Relaxed structures: Mo2S2SeTe

In a sheet of Mo2S2SeTe, one S atom in 12 (site 1 of 2) was replaced by P, Sb or I. All runs used one cell of 36 atoms, in which the atoms and the in-plane lattice relaxed.

A sheet of Mo2S2SeTe, relaxed in r2SCAN:
36
Lattice="5.7048 9.927 0 -11.4097 0 0 0 0 16.5864" pbc="T T F"
Se -9.502 0 6.538
Se -3.797 0 6.538
Se -9.502 3.309 6.538
Se -3.797 3.309 6.538
Se -3.797 6.618 6.538
Se 1.908 6.618 6.538
S -6.665 1.655 6.63
S -0.961 1.655 6.63
S -6.665 4.964 6.63
S -0.961 4.964 6.63
S -0.961 8.272 6.63
S 4.744 8.272 6.63
Mo -7.55 0 8.167
Mo -1.845 0 8.167
Mo -4.812 1.655 8.163
Mo 0.893 1.655 8.163
Mo -7.55 3.309 8.167
Mo -1.845 3.309 8.167
Mo -4.812 4.964 8.163
Mo 0.893 4.964 8.163
Mo -7.55 6.618 8.167
Mo -1.845 6.618 8.167
Mo -4.812 8.272 8.163
Mo 0.893 8.272 8.163
S -6.658 1.655 9.687
S -0.953 1.655 9.687
S -6.658 4.964 9.687
S -0.953 4.964 9.687
S -0.953 8.272 9.687
S 4.752 8.272 9.687
Te -9.501 0 10.055
Te -3.797 0 10.055
Te -9.501 3.309 10.055
Te -3.797 3.309 10.055
Te -3.797 6.618 10.055
Te 1.908 6.618 10.055

P substituting for S (site 1 of 2) in a sheet of Mo2S2SeTe, 1 in 12, relaxed in r2SCAN:
36
Lattice="5.7106 9.9558 0 -11.4212 0 0 0 0 16.5864" pbc="T T F"
Se -3.802 3.332 6.541
Se -3.797 6.647 6.534
Se 1.913 6.627 6.534
Se 1.908 9.942 6.541
Se -9.519 0.01 6.552
S -6.674 1.659 6.631
Se -9.519 3.308 6.552
S -6.657 4.994 6.619
S -0.96 4.979 6.636
S -0.947 8.28 6.619
S 4.751 8.296 6.636
S -0.975 1.659 6.651
Mo -4.827 1.659 8.158
Mo 0.87 1.659 8.18
Mo -7.542 3.342 8.163
Mo -1.845 3.335 8.171
Mo -4.814 4.994 8.158
Mo 0.894 4.976 8.164
Mo -7.56 6.641 8.161
Mo -1.849 6.634 8.161
Mo -4.817 8.298 8.164
Mo 0.897 8.28 8.158
Mo -1.832 9.933 8.163
Mo 3.866 9.939 8.171
P -6.678 1.659 9.677
S -0.976 1.659 9.693
S -6.659 4.993 9.68
S -0.952 4.985 9.689
S -6.663 8.289 9.689
S -0.948 8.281 9.68
Te -3.812 3.327 10.049
Te 1.898 9.947 10.049
Te -9.501 0.005 10.054
Te -9.501 3.314 10.054
Te -3.793 6.644 10.055
Te 1.917 6.631 10.055

P substituting for S (site 1 of 2) in a sheet of Mo2S2SeTe, 1 in 12, relaxed in PBEsol:
36
Lattice="5.6089 9.7976 0 -11.2178 0 0 0 0 16.5864" pbc="T T F"
Se -9.347 0.009 6.537
Se -9.347 3.257 6.537
Se -3.731 3.277 6.522
Se -3.732 6.541 6.515
Se 1.877 6.523 6.515
Se 1.878 9.787 6.522
S -6.557 1.633 6.629
S -6.543 4.919 6.609
S -0.945 4.9 6.627
S -0.935 8.144 6.609
S 4.664 8.164 6.627
S -0.957 1.633 6.651
Mo -4.733 1.633 8.15
Mo 0.865 1.633 8.181
Mo -7.405 3.294 8.162
Mo -1.816 3.283 8.177
Mo -4.729 4.916 8.151
Mo 0.882 4.901 8.161
Mo -7.431 6.535 8.163
Mo -1.822 6.528 8.163
Mo 0.88 8.148 8.151
Mo -4.727 8.162 8.161
Mo -1.796 9.769 8.162
Mo 3.793 9.78 8.177
P -6.559 1.633 9.716
S -0.957 1.633 9.707
S -6.54 4.914 9.694
S -0.935 4.909 9.702
S -0.932 8.15 9.694
S -6.544 8.155 9.702
Te -9.322 0.001 10.063
Te -9.322 3.265 10.063
Te -3.754 3.275 10.057
Te -3.728 6.535 10.067
Te 1.881 6.529 10.067
Te 1.855 9.788 10.057

Sb substituting for S (site 1 of 2) in a sheet of Mo2S2SeTe, 1 in 12, relaxed in r2SCAN:
36
Lattice="5.7156 9.9476 0 -11.4312 0 0 0 0 16.5864" pbc="T T F"
Se -9.516 0 6.521
Se -3.804 0.006 6.524
Se -9.516 3.316 6.521
Se -3.804 3.31 6.524
Se -3.805 6.625 6.526
Se 1.911 6.638 6.526
S -0.957 1.658 6.61
S -6.678 4.971 6.612
S -0.961 4.973 6.603
S -0.963 8.292 6.612
S 4.755 8.29 6.603
S -6.677 1.658 6.695
Mo 0.894 1.658 8.145
Mo -1.841 3.318 8.142
Mo -4.827 4.968 8.148
Mo 0.89 4.972 8.14
Mo -7.558 6.635 8.143
Mo -1.842 6.629 8.143
Mo -4.826 8.292 8.14
Mo 0.888 8.295 8.148
Mo 3.874 9.946 8.142
Mo -4.803 1.658 8.162
Mo -7.572 3.336 8.167
Mo -1.856 9.927 8.167
S -0.958 1.658 9.662
S -6.67 4.991 9.673
S -0.955 4.976 9.664
S -0.954 8.272 9.673
S 4.761 8.288 9.664
Te -3.788 3.327 10.045
Te 1.888 3.32 10.045
Te -3.804 6.633 10.027
Te 1.912 6.63 10.027
Te -3.828 9.943 10.045
Te 1.927 9.936 10.045
Sb -6.671 1.658 10.212

Sb substituting for S (site 1 of 2) in a sheet of Mo2S2SeTe, 1 in 12, relaxed in PBEsol:
36
Lattice="5.6128 9.7897 0 -11.2256 0 0 0 0 16.5864" pbc="T T F"
Se -3.738 0.008 6.506
Se -9.341 3.264 6.505
Se -3.738 3.255 6.506
Se -3.737 6.52 6.507
Se 1.876 6.533 6.507
Se -3.728 9.789 6.505
S -0.939 1.632 6.61
S -6.561 4.893 6.612
S -0.943 4.892 6.6
S -0.948 8.16 6.612
S 4.67 8.161 6.6
S -6.559 1.632 6.681
Mo 0.891 1.632 8.144
Mo -1.816 3.264 8.142
Mo -4.732 4.889 8.145
Mo 0.883 4.895 8.137
Mo -7.431 6.532 8.144
Mo -1.818 6.521 8.144
Mo -4.73 8.158 8.137
Mo 0.88 8.163 8.145
Mo 3.797 9.789 8.142
Mo -4.713 1.632 8.154
Mo -7.44 3.282 8.165
Mo -1.827 9.771 8.165
S -0.94 1.632 9.67
S -6.549 4.911 9.679
S -0.937 4.895 9.672
S -0.936 8.142 9.679
S 4.676 8.158 9.672
Te -3.736 6.529 10.042
Te 1.877 6.524 10.042
Te -3.726 3.274 10.059
Te 1.855 3.269 10.061
Te -3.758 9.783 10.061
Te 1.887 9.779 10.059
Sb -6.549 1.632 10.233

I substituting for S (site 1 of 2) in a sheet of Mo2S2SeTe, 1 in 12, relaxed in r2SCAN:
36
Lattice="5.7717 10.0008 0 -11.5434 0 0 0 0 16.5864" pbc="T T F"
Se -3.842 0.019 6.549
Se -9.591 3.34 6.546
Se -3.842 3.315 6.549
Se -3.848 6.639 6.531
Se 1.924 6.695 6.531
Se -3.82 9.994 6.546
S -0.954 1.667 6.587
S -6.761 4.995 6.623
S -0.971 5.005 6.591
S -0.989 8.339 6.623
S 4.8 8.33 6.591
S -6.752 1.667 6.799
Mo -1.829 0.01 8.126
Mo 0.882 1.667 8.136
Mo -1.829 3.324 8.126
Mo 0.883 5.018 8.123
Mo -7.628 6.674 8.138
Mo -1.856 6.66 8.138
Mo -4.889 8.317 8.123
Mo -4.806 1.667 8.195
Mo -7.655 3.429 8.207
Mo -4.903 4.987 8.15
Mo 0.869 8.348 8.15
Mo -1.883 9.906 8.207
S -0.958 1.667 9.648
S -0.963 5.001 9.64
S 4.809 8.333 9.64
S -6.735 5.069 9.686
S -0.964 8.265 9.686
Te -3.756 3.368 10.024
Te 1.844 3.366 10.02
Te -3.844 6.659 10.003
Te 1.927 6.675 10.003
Te -3.928 9.968 10.02
Te 2.016 9.967 10.024
I -6.737 1.667 10.161

I substituting for S (site 1 of 2) in a sheet of Mo2S2SeTe, 1 in 12, relaxed in PBEsol:
36
Lattice="5.6436 9.8068 0 -11.2871 0 0 0 0 16.5864" pbc="T T F"
Se -3.759 0.021 6.512
Se -3.759 3.248 6.512
Se -9.374 3.277 6.516
Se -3.763 6.511 6.512
Se 1.881 6.565 6.512
Se -3.731 9.799 6.516
S -0.938 1.634 6.59
S -6.611 4.888 6.61
S -0.956 4.91 6.586
S -0.968 8.187 6.61
S 4.688 8.165 6.586
S -6.591 1.634 6.758
Mo 0.891 1.634 8.133
Mo -1.816 3.274 8.127
Mo -4.786 4.874 8.147
Mo 0.872 4.913 8.12
Mo -7.461 6.537 8.141
Mo -1.818 6.539 8.141
Mo -4.772 8.163 8.12
Mo 0.858 8.202 8.147
Mo 3.828 9.802 8.127
Mo -4.689 1.634 8.189
Mo -7.49 3.335 8.195
Mo -1.846 9.741 8.195
S -0.941 1.634 9.653
S -6.589 4.95 9.709
S -0.943 4.908 9.658
S -0.945 8.126 9.709
S 4.701 8.168 9.658
Te 1.815 3.301 10.043
Te -3.763 6.531 10.022
Te 1.88 6.545 10.022
Te -3.829 9.775 10.043
Te -3.682 3.297 10.059
Te 1.962 9.779 10.059
I -6.571 1.634 10.206
